Relaxed structures: SrLaGaO4

A uniaxial stress strained SrLaGaO4 along [110]. Positive strain is tensile. The atoms and the rest of the lattice relaxed, so that the only stress is the imposed one.

SrLaGaO4 (I4mm), relaxed in PBEsol (VASP):
{"group": "I4mm", "cell": {"a": 3.841, "c": 12.489}, "sites": [["Ga", "2a", 0, 0, 0.9937], ["La", "2a", 0, 0, 0.6415], ["O", "2a", 0, 0, 0.1653], ["O", "2a", 0, 0, 0.8305], ["O", "4b", 0, 0.5, 0.0056], ["Sr", "2a", 0, 0, 0.3578]]}

SrLaGaO4 (I4mm), relaxed in WC (SIESTA):
{"group": "I4mm", "cell": {"a": 3.854, "c": 12.545}, "sites": [["Ga", "2a", 0, 0, 0.9932], ["La", "2a", 0, 0, 0.6415], ["O", "2a", 0, 0, 0.1653], ["O", "2a", 0, 0, 0.8308], ["O", "4b", 0, 0.5, 0.0057], ["Sr", "2a", 0, 0, 0.3577]]}

SrLaGaO4 (I4mm), -1% uniaxial strain along [110], relaxed in PBEsol (VASP):
{"group": "Fmm2", "cell": {"a": 5.378, "b": 5.441, "c": 12.538}, "sites": [["Ga", "4a", 0, 0, 0.0069], ["La", "4a", 0, 0, 0.3584], ["O", "4a", 0, 0, 0.1694], ["O", "4a", 0, 0, 0.8344], ["O", "8b", 0.25, 0.25, 0.4943], ["Sr", "4a", 0, 0, 0.6424]]}

SrLaGaO4 (I4mm), -1% uniaxial strain along [110], relaxed in WC (SIESTA):
{"group": "Fmm2", "cell": {"a": 5.395, "b": 5.458, "c": 12.593}, "sites": [["Ga", "4a", 0, 0, 0.0075], ["La", "4a", 0, 0, 0.3583], ["O", "4a", 0, 0, 0.1691], ["O", "4a", 0, 0, 0.8343], ["O", "8b", 0.25, 0.25, 0.4941], ["Sr", "4a", 0, 0, 0.6425]]}

SrLaGaO4 (I4mm), +1% uniaxial strain along [110], relaxed in PBEsol (VASP):
{"group": "Fmm2", "cell": {"a": 5.424, "b": 5.486, "c": 12.441}, "sites": [["Ga", "4a", 0, 0, 0.9942], ["La", "4a", 0, 0, 0.6414], ["O", "4a", 0, 0, 0.165], ["O", "4a", 0, 0, 0.8304], ["O", "8b", 0.25, 0.25, 0.0055], ["Sr", "4a", 0, 0, 0.358]]}

SrLaGaO4 (I4mm), +1% uniaxial strain along [110], relaxed in WC (SIESTA):
{"group": "Fmm2", "cell": {"a": 5.442, "b": 5.504, "c": 12.498}, "sites": [["Ga", "4a", 0, 0, 0.9937], ["La", "4a", 0, 0, 0.6414], ["O", "4a", 0, 0, 0.165], ["O", "4a", 0, 0, 0.8307], ["O", "8b", 0.25, 0.25, 0.0056], ["Sr", "4a", 0, 0, 0.3579]]}

SrLaGaO4 (I4mm), +2% uniaxial strain along [110], relaxed in PBEsol (VASP):
{"group": "Fmm2", "cell": {"a": 5.416, "b": 5.541, "c": 12.396}, "sites": [["Ga", "4a", 0, 0, 0.9947], ["La", "4a", 0, 0, 0.6412], ["O", "4a", 0, 0, 0.1647], ["O", "4a", 0, 0, 0.8304], ["O", "8b", 0.25, 0.25, 0.0054], ["Sr", "4a", 0, 0, 0.3582]]}

SrLaGaO4 (I4mm), +2% uniaxial strain along [110], relaxed in WC (SIESTA):
{"group": "Fmm2", "cell": {"a": 5.434, "b": 5.559, "c": 12.454}, "sites": [["Ga", "4a", 0, 0, 0.9942], ["La", "4a", 0, 0, 0.6412], ["O", "4a", 0, 0, 0.1647], ["O", "4a", 0, 0, 0.8307], ["O", "8b", 0.25, 0.25, 0.0055], ["Sr", "4a", 0, 0, 0.358]]}

SrLaGaO4 (I4mm), +2% uniaxial strain along [110], other dimensions held, relaxed in PBEsol (VASP):
{"group": "Fmm2", "cell": {"a": 5.432, "b": 5.541, "c": 12.489}, "sites": [["Ga", "4a", 0, 0, 0.9944], ["La", "4a", 0, 0, 0.6411], ["O", "4a", 0, 0, 0.1646], ["O", "4a", 0, 0, 0.8305], ["O", "8b", 0.25, 0.25, 0.0057], ["Sr", "4a", 0, 0, 0.3579]]}

SrLaGaO4 (I4mm), +2% uniaxial strain along [110], other dimensions held, relaxed in WC (SIESTA):
{"group": "Fmm2", "cell": {"a": 5.45, "b": 5.559, "c": 12.546}, "sites": [["Ga", "4a", 0, 0, 0.994], ["La", "4a", 0, 0, 0.6411], ["O", "4a", 0, 0, 0.1647], ["O", "4a", 0, 0, 0.8308], ["O", "8b", 0.25, 0.25, 0.0058], ["Sr", "4a", 0, 0, 0.3578]]}
